Relaxed structures: Ge3SSe2

In Ge3SSe2, every Ge atom was replaced by Cd, Sn or Pb. Each began in the structure of Ge3SSe2, and the atoms and the lattice relaxed within its symmetry.

Ge3SSe2 (I4/mmm), unstable to distortion according to a learned potential, relaxed in optB88-vdW (SIESTA):
{"group": "I4/mmm", "cell": {"a": 4.008, "c": 16.991}, "sites": [["Ge", "2a", 0, 0, 0], ["Ge", "4e", 0, 0, 0.3384], ["S", "2b", 0, 0, 0.5], ["Se", "4e", 0, 0, 0.1666]]}

Cd3SSe2 (I4/mmm), relaxed in PBEsol (VASP):
{"group": "I4/mmm", "cell": {"a": 3.937, "c": 16.701}, "sites": [["Cd", "2a", 0, 0, 0], ["Cd", "4e", 0, 0, 0.3387], ["S", "2b", 0, 0, 0.5], ["Se", "4e", 0, 0, 0.1662]]}

Cd3SSe2 (I4/mmm), relaxed in optB88-vdW (SIESTA):
{"group": "I4/mmm", "cell": {"a": 3.99, "c": 16.912}, "sites": [["Cd", "2a", 0, 0, 0], ["Cd", "4e", 0, 0, 0.339], ["S", "2b", 0, 0, 0.5], ["Se", "4e", 0, 0, 0.1669]]}

Sn3SSe2 (I4/mmm), relaxed in PBEsol (VASP):
{"group": "I4/mmm", "cell": {"a": 4.163, "c": 17.644}, "sites": [["S", "2b", 0, 0, 0.5], ["Se", "4e", 0, 0, 0.1672], ["Sn", "2a", 0, 0, 0], ["Sn", "4e", 0, 0, 0.3375]]}

Sn3SSe2 (I4/mmm), relaxed in optB88-vdW (SIESTA):
{"group": "I4/mmm", "cell": {"a": 4.28, "c": 18.131}, "sites": [["S", "2b", 0, 0, 0.5], ["Se", "4e", 0, 0, 0.1669], ["Sn", "2a", 0, 0, 0], ["Sn", "4e", 0, 0, 0.3373]]}

Pb3SSe2 (I4/mmm), relaxed in PBEsol (VASP):
{"group": "I4/mmm", "cell": {"a": 4.271, "c": 18.102}, "sites": [["Pb", "2a", 0, 0, 0], ["Pb", "4e", 0, 0, 0.337], ["S", "2b", 0, 0, 0.5], ["Se", "4e", 0, 0, 0.1672]]}

Pb3SSe2 (I4/mmm), relaxed in optB88-vdW (SIESTA):
{"group": "I4/mmm", "cell": {"a": 4.364, "c": 18.487}, "sites": [["Pb", "2a", 0, 0, 0], ["Pb", "4e", 0, 0, 0.337], ["S", "2b", 0, 0, 0.5], ["Se", "4e", 0, 0, 0.1671]]}

Sn3SSe2 (I4/mmm), held on the lattice of Ge3SSe2, relaxed in PBEsol (VASP):
{"group": "I4/mmm", "cell": {"a": 3.885, "c": 16.457}, "sites": [["S", "2b", 0, 0, 0.5], ["Se", "4e", 0, 0, 0.1685], ["Sn", "2a", 0, 0, 0], ["Sn", "4e", 0, 0, 0.3378]]}

Sn3SSe2 (I4/mmm), held on the lattice of Ge3SSe2, relaxed in optB88-vdW (SIESTA):
{"group": "I4/mmm", "cell": {"a": 4.008, "c": 16.986}, "sites": [["S", "2b", 0, 0, 0.5], ["Se", "4e", 0, 0, 0.1684], ["Sn", "2a", 0, 0, 0], ["Sn", "4e", 0, 0, 0.3376]]}
